Relaxed structures: RuFeIrSi

Films of RuFeIrSi with (110) faces were cut to different thicknesses. Each has the bulk's composition, and bare surfaces. The in-plane lattice was held at the bulk's, and all atoms relaxed.

The (110) surface of RuFeIrSi (F-43m), 4.2 Å film, spin-polarized, relaxed in r2SCAN:
8
Lattice="5.9106 0 0 0 4.1794 0 0 0 15.077" pbc="T T F"
Fe 2.905 2.09 6.361
Ir 1.42 0 6.622
Ru 4.503 0 6.559
Si 0.038 2.09 6.571
Si 2.993 0 8.506
Ru 1.548 2.09 8.518
Ir 4.375 2.09 8.455
Fe 5.861 0 8.716

The (110) surface of RuFeIrSi (F-43m), 4.2 Å film, spin-polarized, relaxed in PBEsol:
8
Lattice="5.8739 0 0 0 4.1534 0 0 0 15.077" pbc="T T F"
Fe 2.885 2.077 6.385
Si 0.03 2.077 6.531
Ir 1.435 0 6.627
Ru 4.461 0 6.58
Si 2.967 0 8.546
Ru 1.524 2.077 8.497
Ir 4.372 2.077 8.45
Fe 5.822 0 8.692

The (110) surface of RuFeIrSi (F-43m), 6.2 Å film, spin-polarized, relaxed in r2SCAN:
12
Lattice="5.9106 0 0 0 4.1794 0 0 0 17.154" pbc="T T F"
Fe 2.935 2.09 6.343
Si 0.026 2.09 6.528
Ir 1.486 0 6.622
Ru 4.458 0 6.573
Si 2.958 0 8.577
Fe 5.866 0 8.577
Ru 1.496 2.09 8.577
Ir 4.38 2.09 8.577
Ir 1.486 0 10.532
Ru 4.458 0 10.581
Si 0.026 2.09 10.626
Fe 2.935 2.09 10.811

The (110) surface of RuFeIrSi (F-43m), 6.2 Å film, spin-polarized, relaxed in PBEsol:
12
Lattice="5.8739 0 0 0 4.1534 0 0 0 17.154" pbc="T T F"
Fe 2.932 2.077 6.351
Si 0.015 2.077 6.524
Ir 1.49 0 6.627
Ru 4.399 0 6.612
Si 2.943 0 8.577
Fe 5.843 0 8.577
Ru 1.483 2.077 8.577
Ir 4.366 2.077 8.577
Ir 1.49 0 10.527
Ru 4.399 0 10.542
Si 0.015 2.077 10.63
Fe 2.932 2.077 10.803

The (110) surface of RuFeIrSi (F-43m), 8.3 Å film, spin-polarized, relaxed in r2SCAN:
16
Lattice="5.9106 0 0 0 4.1794 0 0 0 19.231" pbc="T T F"
Fe 2.937 2.09 6.345
Si 0.035 2.09 6.492
Ir 1.478 0 6.614
Ru 4.462 0 6.577
Si 2.953 0 8.549
Fe 5.888 0 8.577
Ru 1.476 2.09 8.591
Ir 4.413 2.09 8.571
Ru 4.431 0 10.64
Ir 1.458 0 10.66
Fe 2.932 2.09 10.654
Si 5.908 2.09 10.682
Ir 4.434 2.09 12.617
Si 2.991 0 12.739
Ru 1.507 2.09 12.654
Fe 5.892 0 12.886

The (110) surface of RuFeIrSi (F-43m), 8.3 Å film, spin-polarized, relaxed in PBEsol:
16
Lattice="5.8739 0 0 0 4.1534 0 0 0 19.231" pbc="T T F"
Fe 2.933 2.077 6.355
Si 0.02 2.077 6.495
Ir 1.494 0 6.621
Ru 4.405 0 6.611
Si 2.934 0 8.574
Fe 5.854 0 8.557
Ru 1.466 2.077 8.604
Ir 4.389 2.077 8.597
Ir 1.452 0 10.634
Ru 4.403 0 10.627
Fe 2.917 2.077 10.674
Si 5.871 2.077 10.657
Ru 1.468 2.077 12.62
Ir 4.431 2.077 12.61
Si 2.957 0 12.736
Fe 5.87 0 12.876
